Relaxed structures: MnCo2Al

The amount of Pb in MnCo2Al was varied, by putting it in place of one Mn atom in cells of 32 and 16 atoms. In each cell the atoms and the lattice relaxed.

MnCo2Al (Fm-3m), spin-polarized, relaxed in LDA (VASP):
{"group": "Fm-3m", "cell": {"a": 5.569}, "sites": [["Al", "4b", 0, 0, 0.5], ["Co", "8c", 0.25, 0.25, 0.25], ["Mn", "4a", 0, 0, 0]]}

MnCo2Al (Fm-3m), spin-polarized, relaxed in SOGGA (VASP):
{"group": "Fm-3m", "cell": {"a": 5.613}, "sites": [["Al", "4b", 0, 0, 0.5], ["Co", "8c", 0.25, 0.25, 0.25], ["Mn", "4a", 0, 0, 0]]}

MnCo2Al (Fm-3m), spin-polarized, relaxed in HISS (our DFT code) (doubtful):
{"group": "Fm-3m", "cell": {"a": 6.049}, "sites": [["Al", "4b", 0, 0, 0.5], ["Co", "8c", 0.25, 0.25, 0.25], ["Mn", "4a", 0, 0, 0]]}

Pb substituting for Mn in MnCo2Al (Fm-3m), 12.5% Pb, spin-polarized, relaxed in r2SCAN (our DFT code):
{"group": "Fm-3m", "cell": {"a": 11.473}, "sites": [["Al", "8c", 0.25, 0.25, 0.25], ["Al", "24e", 0, 0, 0.2582], ["Co", "32f", 0.1256, 0.1256, 0.3744], ["Co", "32f", 0.1279, 0.1279, 0.1279], ["Mn", "4b", 0, 0, 0.5], ["Mn", "24d", 0, 0.25, 0.25], ["Pb", "4a", 0, 0, 0]]}

Pb substituting for Mn in MnCo2Al (Fm-3m), 12.5% Pb, spin-polarized, relaxed in PBEsol (our DFT code):
{"group": "Fm-3m", "cell": {"a": 11.368}, "sites": [["Al", "8c", 0.25, 0.25, 0.25], ["Al", "24e", 0, 0, 0.2569], ["Co", "32f", 0.1259, 0.1259, 0.3741], ["Co", "32f", 0.1293, 0.1293, 0.1293], ["Mn", "4b", 0, 0, 0.5], ["Mn", "24d", 0, 0.25, 0.25], ["Pb", "4a", 0, 0, 0]]}

Pb substituting for Mn in MnCo2Al (Fm-3m), 12.5% Pb, spin-polarized, relaxed in SOGGA (VASP):
{"group": "Fm-3m", "cell": {"a": 11.343}, "sites": [["Al", "8c", 0.25, 0.25, 0.25], ["Al", "24e", 0, 0, 0.2567], ["Co", "32f", 0.1259, 0.1259, 0.3741], ["Co", "32f", 0.1292, 0.1292, 0.1292], ["Mn", "4b", 0, 0, 0.5], ["Mn", "24d", 0, 0.25, 0.25], ["Pb", "4a", 0, 0, 0]]}

Pb substituting for Mn in MnCo2Al (Fm-3m), 12.5% Pb, spin-polarized, relaxed in r2SCAN+rVV10 (our DFT code):
{"group": "Fm-3m", "cell": {"a": 11.43}, "sites": [["Al", "8c", 0.25, 0.25, 0.25], ["Al", "24e", 0, 0, 0.2576], ["Co", "32f", 0.1257, 0.1257, 0.3743], ["Co", "32f", 0.1282, 0.1282, 0.1282], ["Mn", "4b", 0, 0, 0.5], ["Mn", "24d", 0, 0.25, 0.25], ["Pb", "4a", 0, 0, 0]]}

Pb substituting for Mn in MnCo2Al (Fm-3m), 25% Pb, spin-polarized, relaxed in r2SCAN (our DFT code):
{"group": "Pm-3m", "cell": {"a": 5.791}, "sites": [["Al", "1b", 0.5, 0.5, 0.5], ["Al", "3d", 0, 0, 0.5], ["Co", "8g", 0.2565, 0.2565, 0.2565], ["Mn", "3c", 0, 0.5, 0.5], ["Pb", "1a", 0, 0, 0]]}

Pb substituting for Mn in MnCo2Al (Fm-3m), 25% Pb, spin-polarized, relaxed in PBEsol (our DFT code):
{"group": "Pm-3m", "cell": {"a": 5.739}, "sites": [["Al", "1b", 0.5, 0.5, 0.5], ["Al", "3d", 0, 0, 0.5], ["Co", "8g", 0.2591, 0.2591, 0.2591], ["Mn", "3c", 0, 0.5, 0.5], ["Pb", "1a", 0, 0, 0]]}

Pb substituting for Mn in MnCo2Al (Fm-3m), 25% Pb, spin-polarized, relaxed in LDA (VASP):
{"group": "Pm-3m", "cell": {"a": 5.686}, "sites": [["Al", "1b", 0.5, 0.5, 0.5], ["Al", "3d", 0, 0, 0.5], ["Co", "8g", 0.2592, 0.2592, 0.2592], ["Mn", "3c", 0, 0.5, 0.5], ["Pb", "1a", 0, 0, 0]]}

Pb substituting for Mn in MnCo2Al (Fm-3m), 25% Pb, spin-polarized, relaxed in SOGGA (VASP):
{"group": "Pm-3m", "cell": {"a": 5.726}, "sites": [["Al", "1b", 0.5, 0.5, 0.5], ["Al", "3d", 0, 0, 0.5], ["Co", "8g", 0.2589, 0.2589, 0.2589], ["Mn", "3c", 0, 0.5, 0.5], ["Pb", "1a", 0, 0, 0]]}

Pb substituting for Mn in MnCo2Al (Fm-3m), 25% Pb, spin-polarized, relaxed in r2SCAN+rVV10 (our DFT code):
{"group": "Pm-3m", "cell": {"a": 5.772}, "sites": [["Al", "1b", 0.5, 0.5, 0.5], ["Al", "3d", 0, 0, 0.5], ["Co", "8g", 0.2568, 0.2568, 0.2568], ["Mn", "3c", 0, 0.5, 0.5], ["Pb", "1a", 0, 0, 0]]}

Pb substituting for Mn in MnCo2Al (Fm-3m), 25% Pb, spin-polarized, relaxed in HISS (our DFT code) (doubtful):
{"group": "Pm-3m", "cell": {"a": 6.149}, "sites": [["Al", "1b", 0.5, 0.5, 0.5], ["Al", "3d", 0, 0, 0.5], ["Co", "8g", 0.2551, 0.2551, 0.2551], ["Mn", "3c", 0, 0.5, 0.5], ["Pb", "1a", 0, 0, 0]]}

Pb substituting for Mn in MnCo2Al (Fm-3m), 25% Pb, spin-polarized, relaxed in HSE06 (our DFT code) (doubtful):
{"group": "Pm-3m", "cell": {"a": 6.034}, "sites": [["Al", "1b", 0.5, 0.5, 0.5], ["Al", "3d", 0, 0, 0.5], ["Co", "8g", 0.2544, 0.2544, 0.2544], ["Mn", "3c", 0, 0.5, 0.5], ["Pb", "1a", 0, 0, 0]]}
